Rb2TeSOF4 (Cm)

Rb2TeSOF4 was modelled from Rb2TeO2F4 (C2/m) by replacing 50% of the O by S in an ordered pattern.

Method
The geometry is from r2SCAN (our DFT code, 500 eV cutoff) under symmetry constraints. Single-point runs followed with the hybrid HSE06 (our DFT code). Values from PBEsol (our DFT code) follow a separate relaxation.

Computing times, on virtual CPUs of a shared AMD EPYC server
Method | k-points | One run
r2SCAN (our DFT code) | 5×5×5 | 61 s on 1 CPU
PBEsol (our DFT code) | 5×5×5 | 37 s on 1 CPU
MN15-L (VASP) | 5×5×5 | not given
r2SCAN+D4 (our DFT code) | 5×5×5 | 40 s on 1 CPU
HSE06 (our DFT code) | 3×3×3 | 45 s on 1 CPU
PBE0-1/3 (our DFT code) | 3×3×3 | 62 s on 1 CPU
One run is the wall time to compute the 9-atom cell from scratch, at fixed geometry with those k-points, plus any analysis of its bands, orbitals and charges, which differs between methods.

Spin-orbit coupling is left out of the properties listed below, though the crystal holds Te. The formation energy's elemental references include the S8 molecule.

Structure
The crystal is monoclinic (Cm). Its primitive cell in fractional coordinates:
a, b, c = 6.483, 6.483, 5.151 Å; α, β, γ = 87.32°, 87.32°, 57.17°
S 0.1645 0.1645 0.177
O 0.8523 0.8523 0.8249
F 0.8162 0.2805 0.7533
F 0.1497 0.7003 0.2219
F 0.7003 0.1497 0.2219
F 0.2805 0.8162 0.7533
Rb 0.3533 0.3533 0.6752
Rb 0.6941 0.6941 0.3877
Te 0.9891 0.9891 0.9847

Properties
Property | r2SCAN | HSE06 | PBEsol
Band gap (eV) | 2.59 | 3.48 | 1.95
Formation energy (eV/atom) | −2.013 | n/a | −1.859
Volume per atom (Å³) | 20.18 | n/a | 20.14
Mean static permittivity | 7.3 | n/a | n/a

In r2SCAN the gap is nearly direct; the valence edge is mainly S p. PBE0-1/3 typically makes a semiconductor's gap 1.1 eV too wide. The hybrid PBE0-1/3 in our DFT code disagrees on the band gap, giving 4.96 eV.

Stability
At 0 K, r2SCAN finds no imaginary vibration at the zone centre, though the machine-learned potential SevenNet-0 finds almost no stiffness against one strain. Its r2SCAN energy of mixing from Rb2TeO2F4 and Rb2TeS2F4 in the C2/m structure is +15 meV/atom.